Trigonal TlGeS3 from first principles

TlGeS3 was modelled from InGeS3 (P-31m) by replacing In by Tl.

How was it computed?
The geometry is from r2SCAN+D3(BJ) (VASP, 500 eV cutoff) under symmetry constraints. Values from the hybrid HSE06+D3(BJ) (VASP) and rev-vdW-DF2 (VASP) follow a separate relaxation.

Computing times, on virtual CPUs of a shared Intel Xeon server
Method | k-points | One run
r2SCAN+D3(BJ) (VASP) | 4×4×4 | not given
r2SCAN+D3(BJ) (GPAW) | 4×4×4 | 3.9 min on 4 CPUs
rev-vdW-DF2 (VASP) | 4×4×4 | not given
r2SCAN+rVV10 (VASP) | 4×4×4 | not given
Hartree-Fock (VASP) | 3×3×2 | not given
HSE06+D3(BJ) (VASP) | 3×3×3 | not given
One run is the wall time to compute the 10-atom cell from scratch, at fixed geometry with those k-points, plus any analysis of its bands, orbitals and charges, which differs between methods. Semilocal runs correct the energies, forces and stresses of HSE06+D3(BJ) (VASP) for a coarse k-mesh, and a single run's time leaves them out.

Spin-orbit coupling is left out of the properties listed below, though the crystal holds Tl. The formation energy's elemental references include the S8 molecule. HSE06+D3(BJ) (VASP): In tests on layered crystals, this functional made a layer's own lattice about 1% too small, and put the layers about 3% too close. The HSE06+D3(BJ) k-mesh is coarse, which can put its gap about 0.05 eV off.

What does the calculation predict?
Band gap (eV): r2SCAN+D3(BJ) gives 0.46, HSE06+D3(BJ) gives 0.91, rev-vdW-DF2 gives 0.00
Formation energy (eV/atom): r2SCAN+D3(BJ) gives −0.325, HSE06+D3(BJ) gives −0.318, rev-vdW-DF2 gives −0.277
Volume per atom (Å³): r2SCAN+D3(BJ) gives 23.26, HSE06+D3(BJ) gives 22.05, rev-vdW-DF2 gives 23.45
Bulk modulus (GPa): r2SCAN+D3(BJ) gives 32, rev-vdW-DF2 gives 30

In r2SCAN+D3(BJ) the gap is indirect; the valence edge is mainly S p; the conduction edge is mainly S p and Tl s. Hartree-Fock typically makes a semiconductor's gap 5.9 eV too wide. Hartree-Fock in the program VASP disagrees on the band gap, giving 6.41 eV.

What is known of its stability?
At 0 K, rev-vdW-DF2 finds no imaginary vibration at the zone centre.

Where are the atoms?
data_TlGeS3
_symmetry_space_group_name_H-M 'P-31m'
_symmetry_Int_Tables_number 162
_cell_length_a 6.401
_cell_length_b 6.401
_cell_length_c 6.555
_cell_angle_alpha 90
_cell_angle_beta 90
_cell_angle_gamma 120
loop_
_atom_site_label
_atom_site_fract_x
_atom_site_fract_y
_atom_site_fract_z
S1 0 0.334 0.2684
Ge1 0 0 0.1809
Tl1 0.3333 0.6667 0